Relaxed structures: CaCdBiF

In CaCdBiF, one Bi atom in 8 was replaced by Se, Sn or Te. All runs used one cell of 32 atoms, in which the atoms and the lattice relaxed.

CaCdBiF (P4/nmm), relaxed in PBEsol:
{"group": "P4/nmm", "origin": 2, "cell": {"a": 4.346, "c": 9.376}, "sites": [["Bi", "2c", 0.25, 0.25, 0.7863], ["Ca", "2c", 0.25, 0.25, 0.3834], ["Cd", "2a", 0.25, 0.75, 0], ["F", "2b", 0.25, 0.75, 0.5]]}

Se substituting for Bi in CaCdBiF (P4/nmm), 1 in 8, relaxed in r2SCAN:
{"group": "I4mm", "cell": {"a": 8.544, "c": 20.166}, "sites": [["Bi", "2a", 0, 0, 0.8435], ["Bi", "4b", 0, 0.5, 0.3466], ["Bi", "8c", 0.2448, 0.2448, 0.1428], ["Ca", "2a", 0, 0, 0.0472], ["Ca", "2a", 0, 0, 0.5516], ["Ca", "4b", 0, 0.5, 0.0654], ["Ca", "8c", 0.2396, 0.2396, 0.4457], ["Cd", "8d", 0, 0.2329, 0.2508], ["Cd", "8d", 0, 0.2534, 0.7415], ["F", "8d", 0, 0.247, 0.9949], ["F", "8d", 0, 0.272, 0.5066], ["Se", "2a", 0, 0, 0.4043]]}

Se substituting for Bi in CaCdBiF (P4/nmm), 1 in 8, relaxed in PBEsol:
{"group": "I4mm", "cell": {"a": 8.467, "c": 19.959}, "sites": [["Bi", "2a", 0, 0, 0.843], ["Bi", "4b", 0, 0.5, 0.3479], ["Bi", "8c", 0.2417, 0.2417, 0.1427], ["Ca", "2a", 0, 0, 0.0456], ["Ca", "2a", 0, 0, 0.5524], ["Ca", "4b", 0, 0.5, 0.066], ["Ca", "8c", 0.2392, 0.2392, 0.4447], ["Cd", "8d", 0, 0.2334, 0.2529], ["Cd", "8d", 0, 0.2541, 0.7406], ["F", "8d", 0, 0.2476, 0.9941], ["F", "8d", 0, 0.2705, 0.5071], ["Se", "2a", 0, 0, 0.403]]}

Sn substituting for Bi in CaCdBiF (P4/nmm), 1 in 8, relaxed in r2SCAN:
{"group": "I4mm", "cell": {"a": 8.704, "c": 19.155}, "sites": [["Bi", "2a", 0, 0, 0.8553], ["Bi", "4b", 0, 0.5, 0.3547], ["Bi", "8c", 0.25, 0.25, 0.1444], ["Ca", "2a", 0, 0, 0.0577], ["Ca", "2a", 0, 0, 0.5529], ["Ca", "4b", 0, 0.5, 0.0584], ["Ca", "8c", 0.2498, 0.2498, 0.9423], ["Cd", "8d", 0, 0.2428, 0.2521], ["Cd", "8d", 0, 0.2513, 0.7494], ["F", "8d", 0, 0.2497, 0], ["F", "8d", 0, 0.2533, 0.4999], ["Sn", "2a", 0, 0, 0.3555]]}

Sn substituting for Bi in CaCdBiF (P4/nmm), 1 in 8, relaxed in PBEsol:
{"group": "I4mm", "cell": {"a": 8.629, "c": 18.97}, "sites": [["Bi", "2a", 0, 0, 0.8561], ["Bi", "4b", 0, 0.5, 0.3554], ["Bi", "8c", 0.2498, 0.2498, 0.6438], ["Ca", "2a", 0, 0, 0.0582], ["Ca", "2a", 0, 0, 0.5541], ["Ca", "4b", 0, 0.5, 0.059], ["Ca", "8c", 0.2497, 0.2497, 0.4415], ["Cd", "8d", 0, 0.2431, 0.2521], ["Cd", "8d", 0, 0.2511, 0.7496], ["F", "8d", 0, 0.25, 0.9999], ["F", "8d", 0, 0.2532, 0.4998], ["Sn", "2a", 0, 0, 0.356]]}

Te substituting for Bi in CaCdBiF (P4/nmm), 1 in 8, relaxed in r2SCAN:
{"group": "I4mm", "cell": {"a": 8.694, "c": 19.437}, "sites": [["Bi", "2a", 0, 0, 0.8556], ["Bi", "4b", 0, 0.5, 0.3507], ["Bi", "8c", 0.246, 0.246, 0.6437], ["Ca", "2a", 0, 0, 0.0604], ["Ca", "2a", 0, 0, 0.5465], ["Ca", "4b", 0, 0.5, 0.061], ["Ca", "8c", 0.248, 0.248, 0.9436], ["Cd", "8d", 0, 0.2444, 0.2459], ["Cd", "8d", 0, 0.248, 0.7496], ["F", "8d", 0, 0.2472, 0], ["F", "8d", 0, 0.2628, 0.5019], ["Te", "2a", 0, 0, 0.3758]]}

Te substituting for Bi in CaCdBiF (P4/nmm), 1 in 8, relaxed in PBEsol:
{"group": "I4mm", "cell": {"a": 8.623, "c": 19.184}, "sites": [["Bi", "2a", 0, 0, 0.857], ["Bi", "4b", 0, 0.5, 0.352], ["Bi", "8c", 0.2455, 0.2455, 0.6431], ["Ca", "2a", 0, 0, 0.0628], ["Ca", "2a", 0, 0, 0.5459], ["Ca", "4b", 0, 0.5, 0.0614], ["Ca", "8c", 0.2473, 0.2473, 0.9428], ["Cd", "8d", 0, 0.2448, 0.2463], ["Cd", "8d", 0, 0.2479, 0.7499], ["F", "8d", 0, 0.2474, 0.0003], ["F", "8d", 0, 0.2617, 0.5011], ["Te", "2a", 0, 0, 0.3732]]}
